Crystal record: Ti2PdN (R3m)

The starting structure is a calculated one from the Alexandria database (agm005103895).

How was it computed?
Structure relaxed by r2SCAN in our DFT code. Relaxed separately: the hybrid HSE06 (our DFT code).

Computing times, on virtual CPUs of a shared AMD EPYC server
Method | k-points | One run
r2SCAN (our DFT code) | 13×13×13 | 53 s on 1 CPU
r2SCAN+rVV10 (VASP) | 13×13×13 | not given
OFR2 (VASP) | 13×13×13 | not given
HSE06 (our DFT code) | 11×11×11 | 40 s on 6 CPUs
RPA@r2SCAN (VASP) | n/a | not given
PBEsol+DMFT (w2dynamics) | 16×16×16 | not given
One run is the wall time to compute the 4-atom cell from scratch, at fixed geometry with those k-points, plus any analysis of its bands, orbitals and charges, which differs between methods. The RPA's time for a cell covers about twenty starts of its program, on the primitive cell and several k-meshes, which count as one run. DMFT's k-points and times are for primitive cells, which can have fewer atoms, and one run covers its bands and all the iterations of its loop.

The plasma energy is the unscreened one, from the bands' slopes on the Fermi surface, which was sampled on a fine grid of its own, and not on the k-mesh. It is not the plasmon's energy, which is shifted by transitions between bands. Among metals that have been measured, Drude fits to optical data mostly come within 10% of such values for simple and noble metals. They are up to about 40% lower for transition metals and their compounds, and lower still for strongly correlated ones. The mean over directions is a root mean square, and can be far from the value in any one direction: here the values in the basal plane and along c differ by a factor of up to 1.9. The resistivity is only the part that phonons cause in a perfect, ordered crystal, by the Boltzmann equation with harmonic phonons and no thermal expansion. In tests, half of 74 compounds measured 1.1 to 2 times r2SCAN's value, or 1.2 to 2.1 times PBEsol's, in part from their defects. A quarter measured more, carbides often several times as much, and a few about a third less than was computed. With a mean free path under about 3 nm a real metal's resistivity begins to saturate. That is left out, and may be why PBEsol puts titanium's and vanadium's about 25% high. Vanadium's is 60% high in r2SCAN, which makes its coupling too strong. The mean over directions is the inverse of the mean conductivity, and is near a polycrystal's value. HSE06 tends to make a metal's bands too wide and its moments too large, so a GGA is often nearer to measurement.

Where are the atoms?
The crystal is trigonal (R3m). Its primitive cell in POSCAR format:
Ti2PdN
1.0
1.4828 2.5682 0
-1.4828 2.5682 0
0 -1.7121 6.6509
N Ti Pd
1 2 1
Direct
0.39 0.39 0.17
0.9996 0.9996 0.9989
0.7832 0.7832 0.3495
0.5583 0.5583 0.675

What does the calculation predict?
Property | r2SCAN | HSE06
Formation energy (eV/atom) | −1.238 | −1.238
Volume per atom (Å³) | 12.66 | 12.52
Resistivity from phonons at 300 K (mean over directions), in μΩ cm | 57.2 | n/a
Drude plasma energy (mean over directions), in eV | 3.22 | n/a

It has no band gap in r2SCAN, and the states at the Fermi level are mainly Ti d. It has none in HSE06 either. PBEsol in our DFT code disagrees on the resistivity from phonons at 300 K (mean over directions), giving 42.7 μΩ cm. Dynamical mean-field theory (PBEsol+DMFT in w2dynamics; U = 5.2 eV and J = 0.7 eV on Pd d; U = 4.6 eV and J = 0.57 eV on Ti d; a static U of 6 eV on N p) describes the paramagnet at 600 K. Such results depend on U and J, and some true Mott insulators stay metals. The paramagnet is a Fermi liquid. It has a mass enhancement of 1.2 and no large unscreened d moment.

What is known of its stability?
At 0 K, r2SCAN finds no imaginary vibration in a supercell of 500 atoms. The RPA's numerical error is about 5 meV per atom in a crystal with a clear gap and 15 in one without, or at times three times that, so it doesn't resolve smaller differences. In RPA@r2SCAN (VASP), at the r2SCAN geometry, this crystal's formation energy from the elements is −1.131 eV/atom.